Relaxed structures: RhGe

Films of RhGe with (001) faces were cut to different thicknesses. Each has the bulk's composition, and bare surfaces. The in-plane lattice was held at the bulk's, and all atoms relaxed.

RhGe (Pnma), relaxed in PBEsol:
{"group": "Pnma", "cell": {"a": 5.668, "b": 3.239, "c": 6.457}, "sites": [["Ge", "4c", 0.192, 0.25, 0.562], ["Rh", "4c", 0.0049, 0.25, 0.2021]]}

The (001) surface of RhGe (Pnma), 6.5 Å film, relaxed in PBEsol:
8
Lattice="5.6674 0 0 0 3.2389 0 0 0 18.6555" pbc="T T F"
Ge 1.391 0.81 6.569
Rh 2.839 2.429 7.675
Rh 5.661 2.429 7.726
Ge 4.218 0.81 8.977
Ge 1.45 2.429 9.678
Rh 0.007 0.81 10.93
Rh 2.828 0.81 10.981
Ge 4.276 2.429 12.086

The (001) surface of RhGe (Pnma), 9.7 Å film, relaxed in PBEsol:
12
Lattice="5.6674 0 0 0 3.2389 0 0 0 21.8842" pbc="T T F"
Ge 1.196 0.81 6.657
Rh 2.8 2.429 7.503
Rh 5.609 2.429 7.994
Ge 3.934 0.81 8.942
Ge 1.689 2.429 9.723
Rh 0.001 0.81 10.654
Rh 2.835 0.81 11.23
Ge 4.523 2.429 12.161
Ge 1.101 0.81 12.942
Rh 2.775 2.429 13.89
Rh 5.634 2.429 14.381
Ge 4.03 0.81 15.227

The (001) surface of RhGe (Pnma), 12.9 Å film, relaxed in PBEsol:
16
Lattice="5.6674 0 0 0 3.2389 0 0 0 25.113" pbc="T T F"
Ge 1.228 0.81 6.677
Rh 2.833 2.429 7.495
Rh 5.63 2.429 8.002
Ge 3.946 0.81 8.959
Ge 1.726 2.429 9.73
Rh 0.034 0.81 10.645
Rh 2.854 0.81 11.245
Ge 4.567 2.429 12.147
Ge 1.101 0.81 12.966
Rh 2.813 2.429 13.868
Rh 5.633 2.429 14.468
Ge 3.941 0.81 15.383
Ge 1.722 2.429 16.154
Rh 0.038 0.81 17.111
Rh 2.834 0.81 17.618
Ge 4.44 2.429 18.436

The (001) surface of RhGe (Pnma), 16.1 Å film, relaxed in PBEsol:
20
Lattice="5.6674 0 0 0 3.2389 0 0 0 28.3417" pbc="T T F"
Ge 1.207 0.81 6.681
Rh 2.813 2.429 7.496
Rh 5.608 2.429 7.998
Ge 3.925 0.81 8.961
Ge 1.706 2.429 9.734
Rh 0.018 0.81 10.633
Rh 2.843 0.81 11.245
Ge 4.562 2.429 12.16
Ge 1.08 0.81 12.965
Rh 2.801 2.429 13.869
Rh 5.635 2.429 14.473
Ge 3.914 0.81 15.377
Ge 1.728 2.429 16.182
Rh 0.01 0.81 17.097
Rh 2.852 0.81 17.709
Ge 4.54 2.429 18.608
Ge 1.091 0.81 19.38
Rh 2.774 2.429 20.344
Rh 5.647 2.429 20.845
Ge 4.041 0.81 21.66
